Relaxed structures: AlSb

One point defect at a time was put into AlSb: Al vacancy; Sb-on-Al antisite. The perfect cell has 32 atoms. Its lattice was held, and the atoms relaxed.

A neutral Al vacancy in AlSb (Cmcm), 32-atom cell, relaxed in PBEsol (VASP):
{"group": "Imm2", "cell": {"a": 10.44, "b": 11.21, "c": 12.546}, "sites": [["Al", "2a", 0, 0, 0.1938], ["Al", "2a", 0, 0, 0.6969], ["Al", "2b", 0, 0.5, 0.1866], ["Al", "4c", 0.2435, 0.5, 0.5684], ["Al", "4c", 0.2495, 0.5, 0.0646], ["Al", "4d", 0, 0.2485, 0.9314], ["Al", "4d", 0, 0.2523, 0.4386], ["Al", "8e", 0.2459, 0.2518, 0.8059], ["Sb", "2a", 0, 0, 0.471], ["Sb", "2a", 0, 0, 0.9731], ["Sb", "2b", 0, 0.5, 0.4775], ["Sb", "2b", 0, 0.5, 0.964], ["Sb", "4c", 0.2407, 0.5, 0.2884], ["Sb", "4c", 0.2414, 0, 0.2861], ["Sb", "4d", 0, 0.2469, 0.7086], ["Sb", "4d", 0, 0.2505, 0.2155], ["Sb", "8e", 0.2465, 0.2508, 0.03]]}

A neutral Sb-on-Al antisite in AlSb (Cmcm), 32-atom cell, relaxed in PBEsol (VASP):
32
Lattice="5.6048 -6.2728 5.2202 5.6048 6.2728 5.2202 -5.6048 6.2728 5.2202" pbc="T T T"
Sb 0.007 1.136 1.327
Sb 2.802 -0.789 3.915
Sb 2.802 2.168 3.915
Al -0.01 2.299 3.915
Sb -2.802 4.217 6.364
Al 5.604 -2.325 6.523
Sb 0.007 1.136 6.503
Sb 5.598 1.136 6.503
Al -0.001 3.947 6.528
Al 5.606 3.947 6.528
Sb 2.802 4.287 6.502
Al -2.802 7.104 6.492
Al 2.802 7.095 6.507
Sb -0.007 7.409 6.547
Al 2.802 0.831 6.558
Sb 2.802 -2.056 6.687
Sb 5.607 -1.164 9.135
Al 8.407 -0.8 9.135
Al 2.802 -0.725 9.135
Sb 2.802 2.032 9.135
Sb 8.407 1.982 9.135
Al -0.005 2.251 9.135
Al 5.61 2.251 9.135
Sb 0.114 5.063 9.135
Sb 5.491 5.063 9.135
Al 2.802 5.535 9.135
Sb 2.802 8.326 9.135
Al 0.01 8.572 9.135
Al 5.606 3.947 11.743
Sb 2.802 4.287 11.768
Al 2.802 7.095 11.764
Sb 5.602 5.108 14.355
